Relaxed structures: Ir12Cu12Al23Ga

A second Ga atom was put on Al sites at different distances from the first, in Ga-doped IrCuAl2. All runs used one cell of 48 atoms, in which the atoms and the lattice relaxed.

Ir12Cu12Al23Ga (Cmm2), relaxed in r2SCAN:
{"group": "Cmm2", "cell": {"a": 8.055, "b": 15.23, "c": 10.408}, "sites": [["Al", "2a", 0, 0, 0.414], ["Al", "2a", 0, 0, 0.914], ["Al", "2b", 0, 0.5, 0.0864], ["Al", "4c", 0.25, 0.25, 0.2496], ["Al", "4c", 0.25, 0.25, 0.7499], ["Al", "4e", 0, 0.1664, 0.5862], ["Al", "4e", 0, 0.1667, 0.0863], ["Al", "4e", 0, 0.3324, 0.4129], ["Al", "4e", 0, 0.3335, 0.9135], ["Al", "8f", 0.2499, 0.4167, 0.2501], ["Al", "8f", 0.25, 0.0835, 0.7505], ["Cu", "4c", 0.25, 0.25, 0.4997], ["Cu", "4c", 0.25, 0.25, 0.9998], ["Cu", "8f", 0.2498, 0.0837, 0.5002], ["Cu", "8f", 0.2499, 0.0834, 0.0003], ["Ga", "2b", 0, 0.5, 0.5856], ["Ir", "2a", 0, 0, 0.1595], ["Ir", "2a", 0, 0, 0.66], ["Ir", "2b", 0, 0.5, 0.3399], ["Ir", "2b", 0, 0.5, 0.8414], ["Ir", "4e", 0, 0.1663, 0.3401], ["Ir", "4e", 0, 0.1669, 0.8406], ["Ir", "4e", 0, 0.3322, 0.6595], ["Ir", "4e", 0, 0.3333, 0.1594]]}

Ir12Cu12Al23Ga (Cmm2), relaxed in PBEsol:
{"group": "Cmm2", "cell": {"a": 8.04, "b": 15.213, "c": 10.396}, "sites": [["Al", "2a", 0, 0, 0.4141], ["Al", "2a", 0, 0, 0.914], ["Al", "2b", 0, 0.5, 0.0864], ["Al", "4c", 0.25, 0.25, 0.2497], ["Al", "4c", 0.25, 0.25, 0.7499], ["Al", "4e", 0, 0.1664, 0.5861], ["Al", "4e", 0, 0.1667, 0.0862], ["Al", "4e", 0, 0.3325, 0.4131], ["Al", "4e", 0, 0.3335, 0.9136], ["Al", "8f", 0.2499, 0.4167, 0.2501], ["Al", "8f", 0.2499, 0.4165, 0.7504], ["Cu", "4c", 0.25, 0.25, 0.4998], ["Cu", "4c", 0.25, 0.25, 0.9998], ["Cu", "8f", 0.2498, 0.0836, 0.5002], ["Cu", "8f", 0.2499, 0.0834, 0.0002], ["Ga", "2b", 0, 0.5, 0.5857], ["Ir", "2a", 0, 0, 0.1593], ["Ir", "2a", 0, 0, 0.6598], ["Ir", "2b", 0, 0.5, 0.3401], ["Ir", "2b", 0, 0.5, 0.8415], ["Ir", "4e", 0, 0.1663, 0.3403], ["Ir", "4e", 0, 0.1668, 0.8408], ["Ir", "4e", 0, 0.3322, 0.6593], ["Ir", "4e", 0, 0.3333, 0.1592]]}

Ir12Cu12Al23Ga (Cmm2), relaxed in r2SCAN+D3(BJ)-ATM:
{"group": "Cmm2", "cell": {"a": 8.032, "b": 15.188, "c": 10.376}, "sites": [["Al", "2a", 0, 0, 0.414], ["Al", "2a", 0, 0, 0.9139], ["Al", "2b", 0, 0.5, 0.0865], ["Al", "4c", 0.25, 0.25, 0.2496], ["Al", "4c", 0.25, 0.25, 0.7499], ["Al", "4e", 0, 0.1664, 0.5863], ["Al", "4e", 0, 0.1667, 0.0863], ["Al", "4e", 0, 0.3324, 0.4129], ["Al", "4e", 0, 0.3335, 0.9135], ["Al", "8f", 0.2499, 0.4167, 0.2501], ["Al", "8f", 0.25, 0.0835, 0.7505], ["Cu", "4c", 0.25, 0.25, 0.4997], ["Cu", "4c", 0.25, 0.25, 0.9998], ["Cu", "8f", 0.2498, 0.0837, 0.5001], ["Cu", "8f", 0.2499, 0.0834, 0.0003], ["Ga", "2b", 0, 0.5, 0.5858], ["Ir", "2a", 0, 0, 0.1595], ["Ir", "2a", 0, 0, 0.66], ["Ir", "2b", 0, 0.5, 0.3399], ["Ir", "2b", 0, 0.5, 0.8414], ["Ir", "4e", 0, 0.1664, 0.3401], ["Ir", "4e", 0, 0.1668, 0.8406], ["Ir", "4e", 0, 0.3322, 0.6595], ["Ir", "4e", 0, 0.3333, 0.1593]]}

Ir6Cu6Al11Ga (P1), close pair, relaxed in r2SCAN:
48
Lattice="0.0009 -8.0618 -0.0006 -7.6086 -4.03 0.0007 0.0014 -0.0008 -10.4126" pbc="T T T"
Cu -1.266 -4.031 -10.41
Al -7.603 -10.078 -9.513
Al -5.071 -6.056 -9.52
Al -2.536 -2.008 -9.515
Ir -5.077 -10.062 -8.769
Ir -2.521 -6.065 -8.763
Ir 0 -2.016 -8.753
Al -6.347 -8.062 -7.815
Al -3.8 -8.062 -7.815
Al -1.26 -8.064 -7.808
Al -6.326 -4.03 -7.812
Ga -3.799 -4.035 -7.822
Al -1.28 -4.031 -7.807
Ir -5.079 -6.063 -6.864
Ir -0.017 -6.046 -6.867
Ir -2.514 -2.002 -6.858
Ga -5.075 -10.062 -6.093
Al -2.538 -6.055 -6.101
Al -7.605 -6.045 -6.103
Cu -6.348 -8.054 -5.205
Cu -3.799 -8.058 -5.202
Cu -1.266 -8.065 -5.203
Cu -6.345 -4.03 -5.207
Cu -3.8 -4.03 -5.204
Cu -1.269 -4.032 -5.204
Al -5.072 -6.043 -4.31
Al -0.013 -6.046 -4.301
Al -2.522 -2.016 -4.299
Ir -5.071 -10.077 -3.537
Ir -7.603 -6.046 -3.538
Ir -2.54 -6.046 -3.54
Al -6.339 -8.062 -2.603
Al -3.804 -8.062 -2.604
Al -1.267 -8.062 -2.6
Al -6.34 -4.03 -2.603
Al -3.804 -4.03 -2.606
Al -1.267 -4.031 -2.599
Ir -5.071 -6.045 -1.662
Ir 0.001 -6.047 -1.662
Ir -2.536 -2.017 -1.66
Al -5.072 -10.078 -0.9
Al -2.533 -6.046 -0.9
Al 0 -2.016 -0.897
Cu -6.342 -8.064 -0.004
Cu -3.802 -8.061 -0.007
Cu -1.265 -8.06 0
Cu -6.34 -4.033 -0.001
Cu -3.802 -4.033 -0.013

Ir6Cu6Al11Ga (P1), close pair, relaxed in PBEsol:
48
Lattice="0.0009 -8.0464 -0.0006 -7.5998 -4.0223 0.0003 0.0008 -0.0008 -10.4006" pbc="T T T"
Cu -1.265 -4.024 -10.398
Al -7.595 -10.059 -9.504
Al -5.065 -6.043 -9.508
Al -2.534 -2.006 -9.505
Ir -5.071 -10.043 -8.76
Ir -2.52 -6.053 -8.754
Ir 0 -2.012 -8.744
Al -6.339 -8.047 -7.805
Al -3.796 -8.048 -7.804
Al -1.258 -8.048 -7.8
Al -6.319 -4.022 -7.801
Ga -3.795 -4.026 -7.812
Al -1.279 -4.024 -7.799
Ir -5.073 -6.051 -6.854
Ir -0.017 -6.035 -6.857
Ir -2.511 -1.998 -6.849
Ga -5.069 -10.045 -6.088
Al -7.597 -6.034 -6.095
Al -2.536 -6.041 -6.094
Cu -6.34 -8.039 -5.2
Cu -3.795 -8.043 -5.197
Cu -1.265 -8.049 -5.198
Cu -6.338 -4.023 -5.201
Cu -3.797 -4.022 -5.201
Cu -1.268 -4.024 -5.198
Al -5.067 -6.032 -4.306
Al -0.012 -6.034 -4.298
Al -2.521 -2.012 -4.296
Ir -5.066 -10.058 -3.536
Ir -7.595 -6.034 -3.536
Ir -2.538 -6.034 -3.539
Al -6.332 -8.046 -2.601
Al -3.8 -8.047 -2.601
Al -1.266 -8.047 -2.597
Al -6.333 -4.022 -2.6
Al -3.8 -4.022 -2.603
Al -1.266 -4.024 -2.597
Ir -5.065 -6.034 -1.658
Ir 0.001 -6.035 -1.659
Ir -2.533 -2.013 -1.657
Al -5.066 -10.058 -0.899
Al -2.531 -6.035 -0.898
Al 0 -2.012 -0.895
Cu -6.334 -8.048 -0.003
Cu -3.798 -8.046 -0.006
Cu -1.264 -8.045 0.001
Cu -6.333 -4.025 -0.001
Cu -3.798 -4.025 -0.011

Ir6Cu6Al11Ga (P1), close pair, relaxed in r2SCAN+D3(BJ)-ATM:
48
Lattice="0.001 -8.0393 -0.0007 -7.5876 -4.0188 0.0007 0.0014 -0.0008 -10.3813" pbc="T T T"
Cu -1.262 -4.02 -10.379
Al -7.582 -10.05 -9.484
Al -5.057 -6.039 -9.49
Al -2.529 -2.002 -9.486
Ir -5.062 -10.034 -8.743
Ir -2.514 -6.048 -8.737
Ir 0 -2.011 -8.727
Al -6.329 -8.04 -7.791
Al -3.789 -8.04 -7.791
Al -1.256 -8.042 -7.784
Al -6.309 -4.019 -7.788
Ga -3.788 -4.023 -7.799
Al -1.276 -4.02 -7.784
Ir -5.065 -6.046 -6.843
Ir -0.016 -6.03 -6.846
Ir -2.507 -1.996 -6.837
Ga -5.061 -10.034 -6.076
Al -7.584 -6.028 -6.085
Al -2.532 -6.037 -6.084
Cu -6.33 -8.031 -5.189
Cu -3.788 -8.036 -5.187
Cu -1.262 -8.042 -5.187
Cu -6.328 -4.019 -5.191
Cu -3.79 -4.019 -5.189
Cu -1.266 -4.02 -5.188
Al -5.058 -6.027 -4.297
Al -0.013 -6.029 -4.287
Al -2.515 -2.01 -4.286
Ir -5.057 -10.049 -3.527
Ir -7.583 -6.029 -3.528
Ir -2.533 -6.029 -3.53
Al -6.322 -8.039 -2.595
Al -3.793 -8.04 -2.596
Al -1.263 -8.04 -2.592
Al -6.323 -4.018 -2.595
Al -3.794 -4.019 -2.598
Al -1.263 -4.02 -2.591
Ir -5.058 -6.028 -1.657
Ir 0.001 -6.03 -1.657
Ir -2.529 -2.011 -1.655
Al -5.058 -10.05 -0.898
Al -2.527 -6.03 -0.898
Al 0 -2.01 -0.895
Cu -6.324 -8.041 -0.004
Cu -3.791 -8.038 -0.007
Cu -1.261 -8.037 0
Cu -6.323 -4.021 -0.001
Cu -3.792 -4.021 -0.013

Ir6Cu6Al11Ga (P1), middle pair, relaxed in r2SCAN:
48
Lattice="0.0001 -8.0615 -0.0001 -7.6095 -4.0306 -0.0006 -0.0008 -0.0002 -10.4121" pbc="T T T"
Cu -3.804 -8.061 -10.411
Cu -1.267 -8.064 -10.408
Cu -3.804 -4.032 -10.408
Cu -1.269 -4.032 -10.41
Al -7.607 -10.077 -9.513
Al -5.074 -6.045 -9.516
Al -2.539 -2.016 -9.511
Ir -5.073 -10.077 -8.76
Ir -2.535 -6.046 -8.751
Ir -0.004 -2.015 -8.75
Al -6.344 -8.061 -7.815
Al -3.803 -8.062 -7.815
Al -1.269 -8.061 -7.808
Al -6.345 -4.031 -7.815
Al -3.803 -4.031 -7.815
Al -1.268 -4.031 -7.807
Ir -5.073 -6.045 -6.874
Ir -0.017 -6.046 -6.869
Ir -2.52 -2.016 -6.868
Ga -5.074 -10.08 -6.1
Al -7.606 -6.046 -6.104
Al -2.54 -6.046 -6.105
Cu -6.348 -8.063 -5.21
Cu -3.801 -8.06 -5.212
Cu -1.267 -8.059 -5.205
Cu -6.347 -4.034 -5.208
Cu -3.8 -4.033 -5.216
Cu -1.269 -4.03 -5.203
Al -5.074 -6.055 -4.315
Al -0.014 -6.046 -4.3
Al -2.523 -2.007 -4.302
Ir -2.534 -6.062 -3.55
Ir -5.084 -10.059 -3.548
Ir -7.605 -6.046 -3.542
Al -6.347 -8.061 -2.604
Al -3.806 -8.063 -2.604
Al -1.262 -8.061 -2.599
Al -6.327 -4.03 -2.604
Ga -3.805 -4.03 -2.605
Al -1.282 -4.031 -2.599
Ir -5.08 -6.062 -1.652
Ir 0 -6.046 -1.659
Ir -2.527 -1.999 -1.65
Al -5.073 -10.068 -0.898
Al -2.535 -6.055 -0.896
Al 0 -2.015 -0.897
Cu -6.343 -8.058 -0.002
Cu -6.341 -4.03 -0.003

Ir6Cu6Al11Ga (P1), middle pair, relaxed in PBEsol:
48
Lattice="0.0001 -8.0461 -0.0001 -7.6006 -4.023 -0.001 -0.0013 -0.0002 -10.4002" pbc="T T T"
Cu -3.8 -8.046 -10.399
Cu -1.267 -8.048 -10.397
Cu -3.8 -4.024 -10.397
Cu -1.268 -4.024 -10.398
Al -7.599 -10.058 -9.504
Al -5.069 -6.034 -9.505
Al -2.536 -2.012 -9.501
Ir -5.068 -10.058 -8.752
Ir -2.533 -6.034 -8.743
Ir -0.004 -2.012 -8.741
Al -6.337 -8.046 -7.805
Al -3.799 -8.047 -7.804
Al -1.268 -8.046 -7.8
Al -6.337 -4.023 -7.805
Al -3.799 -4.022 -7.805
Al -1.267 -4.023 -7.799
Ir -5.067 -6.034 -6.864
Ir -0.017 -6.035 -6.86
Ir -2.517 -2.012 -6.858
Ga -5.068 -10.06 -6.094
Al -7.598 -6.035 -6.096
Al -2.537 -6.034 -6.097
Cu -6.34 -8.047 -5.204
Cu -3.797 -8.045 -5.206
Cu -1.267 -8.044 -5.199
Cu -6.339 -4.026 -5.202
Cu -3.797 -4.025 -5.209
Cu -1.268 -4.022 -5.198
Al -5.068 -6.042 -4.31
Al -0.013 -6.034 -4.298
Al -2.522 -2.005 -4.298
Ir -5.078 -10.041 -3.546
Ir -2.532 -6.05 -3.549
Ir -7.597 -6.034 -3.54
Al -6.34 -8.046 -2.601
Al -3.801 -8.047 -2.601
Al -1.261 -8.045 -2.597
Al -6.32 -4.023 -2.601
Ga -3.801 -4.022 -2.602
Al -1.281 -4.024 -2.597
Ir 0 -6.034 -1.655
Ir -5.074 -6.05 -1.649
Ir -2.524 -1.996 -1.647
Al -5.067 -10.051 -0.897
Al -2.532 -6.041 -0.895
Al 0 -2.011 -0.895
Cu -6.335 -8.043 -0.002
Cu -6.334 -4.023 -0.003

Ir6Cu6Al11Ga (P1), middle pair, relaxed in r2SCAN+D3(BJ)-ATM:
48
Lattice="0.0001 -8.039 -0.0001 -7.5885 -4.0194 -0.0006 -0.0007 -0.0002 -10.3808" pbc="T T T"
Cu -3.794 -8.038 -10.379
Cu -1.263 -8.042 -10.377
Cu -3.794 -4.02 -10.377
Cu -1.265 -4.021 -10.379
Al -7.586 -10.049 -9.484
Al -5.06 -6.029 -9.486
Al -2.532 -2.011 -9.482
Ir -5.059 -10.049 -8.734
Ir -2.528 -6.029 -8.725
Ir -0.003 -2.01 -8.724
Al -6.326 -8.039 -7.791
Al -3.792 -8.039 -7.791
Al -1.265 -8.039 -7.784
Al -6.327 -4.02 -7.792
Al -3.792 -4.019 -7.792
Al -1.265 -4.02 -7.784
Ir -5.059 -6.029 -6.853
Ir -0.017 -6.029 -6.848
Ir -2.513 -2.01 -6.847
Ga -5.06 -10.051 -6.083
Al -7.585 -6.029 -6.086
Al -2.533 -6.029 -6.087
Cu -6.331 -8.04 -5.194
Cu -3.79 -8.038 -5.197
Cu -1.264 -8.036 -5.189
Cu -6.329 -4.023 -5.192
Cu -3.79 -4.022 -5.2
Cu -1.266 -4.018 -5.187
Al -5.06 -6.038 -4.301
Al -0.014 -6.029 -4.287
Al -2.516 -2.001 -4.289
Ir -5.07 -10.031 -3.538
Ir -7.585 -6.029 -3.532
Ir -2.527 -6.045 -3.54
Al -6.329 -8.039 -2.596
Al -3.795 -8.04 -2.596
Al -1.259 -8.038 -2.592
Al -6.31 -4.019 -2.596
Ga -3.795 -4.018 -2.597
Al -1.278 -4.02 -2.591
Ir 0 -6.029 -1.653
Ir -5.066 -6.045 -1.647
Ir -2.52 -1.994 -1.645
Al -5.059 -10.04 -0.896
Al -2.528 -6.038 -0.894
Al 0 -2.01 -0.895
Cu -6.326 -8.035 -0.002
Cu -6.324 -4.019 -0.003

Ir6Cu6Al11Ga (Cm), far pair, relaxed in r2SCAN:
{"group": "Cm", "cell": {"a": 15.241, "b": 8.054, "c": 10.411, "beta": 90.0}, "sites": [["Al", "2a", 0.0824, 0.5, 0.4132], ["Al", "2a", 0.0833, 0, 0.0865], ["Al", "2a", 0.0835, 0.5, 0.9137], ["Al", "2a", 0.2498, 0, 0.9137], ["Al", "2a", 0.25, 0.5, 0.0865], ["Al", "2a", 0.2509, 0, 0.4132], ["Al", "2a", 0.4167, 0.5, 0.4121], ["Al", "2a", 0.4167, 0.5, 0.9134], ["Al", "2a", 0.4167, 0, 0.0863], ["Al", "2a", 0.4167, 0, 0.5862], ["Al", "4b", 0, 0.2499, 0.2497], ["Al", "4b", "1/6", 0.25, 0.7511], ["Al", "4b", "1/6", 0.25, 0.2502], ["Al", "4b", 0.3333, 0.2501, 0.2497], ["Al", "4b", 0.3335, 0.25, 0.7504], ["Al", "4b", 0.4999, 0.25, 0.7504], ["Cu", "4b", 0.1667, 0.25, 0.5003], ["Cu", "4b", 0.1667, 0.25, 0.0005], ["Cu", "4b", 0.3334, 0.2499, 0], ["Cu", "4b", 0.3337, 0.2498, 0.4999], ["Cu", "4b", 0.4997, 0.2498, 0.4999], ["Cu", "4b", 0.4999, 0.2499, 0], ["Ga", "2a", 0.0836, 0, 0.5856], ["Ga", "2a", 0.2497, 0.5, 0.5856], ["Ir", "2a", 0.0823, 0.5, 0.6599], ["Ir", "2a", 0.0831, 0, 0.8417], ["Ir", "2a", 0.0833, 0.5, 0.1592], ["Ir", "2a", 0.0836, 0, 0.3396], ["Ir", "2a", 0.2497, 0.5, 0.3396], ["Ir", "2a", 0.25, 0, 0.1592], ["Ir", "2a", 0.2502, 0.5, 0.8417], ["Ir", "2a", 0.2511, 0, 0.6599], ["Ir", "2a", 0.4167, 0, 0.3398], ["Ir", "2a", 0.4167, 0, 0.8408], ["Ir", "2a", 0.4167, 0.5, 0.6594], ["Ir", "2a", 0.4167, 0.5, 0.159]]}

Ir6Cu6Al11Ga (Cm), far pair, relaxed in PBEsol:
{"group": "Cm", "cell": {"a": 15.223, "b": 8.039, "c": 10.398, "beta": 90.01}, "sites": [["Al", "2a", 0.0825, 0, 0.5867], ["Al", "2a", 0.0833, 0.5, 0.9136], ["Al", "2a", 0.0835, 0, 0.0862], ["Al", "2a", 0.2498, 0.5, 0.0862], ["Al", "2a", 0.25, 0, 0.9136], ["Al", "2a", 0.2508, 0.5, 0.5867], ["Al", "2a", 0.4167, 0.5, 0.9138], ["Al", "2a", 0.4167, 0.5, 0.4139], ["Al", "2a", 0.4167, 0, 0.0865], ["Al", "2a", 0.4167, 0, 0.5876], ["Al", "4b", 0, 0.2501, 0.7502], ["Al", "4b", "1/6", 0.25, 0.7499], ["Al", "4b", "1/6", 0.25, 0.2492], ["Al", "4b", 0.3333, 0.2499, 0.7503], ["Al", "4b", 0.3335, 0.2499, 0.2497], ["Al", "4b", 0.4999, 0.2499, 0.2497], ["Cu", "4b", 0.1667, 0.25, 0.9996], ["Cu", "4b", 0.1667, 0.25, 0.4997], ["Cu", "4b", 0.3334, 0.2501, 0], ["Cu", "4b", 0.3336, 0.2502, 0.5001], ["Cu", "4b", 0.4997, 0.2502, 0.5001], ["Cu", "4b", 0.4999, 0.2501, 0], ["Ga", "2a", 0.0836, 0.5, 0.4143], ["Ga", "2a", 0.2497, 0, 0.4143], ["Ir", "2a", 0.0822, 0, 0.3403], ["Ir", "2a", 0.0832, 0.5, 0.1582], ["Ir", "2a", 0.0833, 0, 0.841], ["Ir", "2a", 0.0837, 0.5, 0.6601], ["Ir", "2a", 0.2497, 0, 0.6601], ["Ir", "2a", 0.25, 0.5, 0.841], ["Ir", "2a", 0.2502, 0, 0.1582], ["Ir", "2a", 0.2511, 0.5, 0.3403], ["Ir", "2a", 0.4166, 0, 0.8411], ["Ir", "2a", 0.4167, 0, 0.3408], ["Ir", "2a", 0.4167, 0.5, 0.159], ["Ir", "2a", 0.4167, 0.5, 0.6599]]}

Ir6Cu6Al11Ga (Cm), far pair, relaxed in r2SCAN+D3(BJ)-ATM:
{"group": "Cm", "cell": {"a": 15.199, "b": 8.032, "c": 10.38, "beta": 90.0}, "sites": [["Al", "2a", 0.0825, 0, 0.5869], ["Al", "2a", 0.0833, 0.5, 0.9135], ["Al", "2a", 0.0835, 0, 0.0863], ["Al", "2a", 0.2498, 0.5, 0.0863], ["Al", "2a", 0.25, 0, 0.9135], ["Al", "2a", 0.2509, 0.5, 0.5869], ["Al", "2a", 0.4167, 0.5, 0.9136], ["Al", "2a", 0.4167, 0.5, 0.4137], ["Al", "2a", 0.4167, 0, 0.0867], ["Al", "2a", 0.4167, 0, 0.5879], ["Al", "4b", 0, 0.2501, 0.7503], ["Al", "4b", "1/6", 0.25, 0.2489], ["Al", "4b", "1/6", 0.25, 0.7498], ["Al", "4b", 0.3333, 0.2499, 0.7503], ["Al", "4b", 0.3335, 0.25, 0.2496], ["Al", "4b", 0.4999, 0.25, 0.2496], ["Cu", "4b", 0.1667, 0.25, 0.9995], ["Cu", "4b", 0.1667, 0.25, 0.4997], ["Cu", "4b", 0.3334, 0.2501, 0], ["Cu", "4b", 0.3336, 0.2502, 0.5001], ["Cu", "4b", 0.4997, 0.2502, 0.5001], ["Cu", "4b", 0.4999, 0.2501, 0], ["Ga", "2a", 0.0836, 0.5, 0.4142], ["Ga", "2a", 0.2497, 0, 0.4142], ["Ir", "2a", 0.0822, 0, 0.3402], ["Ir", "2a", 0.0832, 0.5, 0.1583], ["Ir", "2a", 0.0833, 0, 0.8408], ["Ir", "2a", 0.0837, 0.5, 0.6604], ["Ir", "2a", 0.2497, 0, 0.6604], ["Ir", "2a", 0.25, 0.5, 0.8408], ["Ir", "2a", 0.2502, 0, 0.1583], ["Ir", "2a", 0.2511, 0.5, 0.3402], ["Ir", "2a", 0.4166, 0, 0.841], ["Ir", "2a", 0.4167, 0, 0.3407], ["Ir", "2a", 0.4167, 0.5, 0.1591], ["Ir", "2a", 0.4167, 0.5, 0.6601]]}
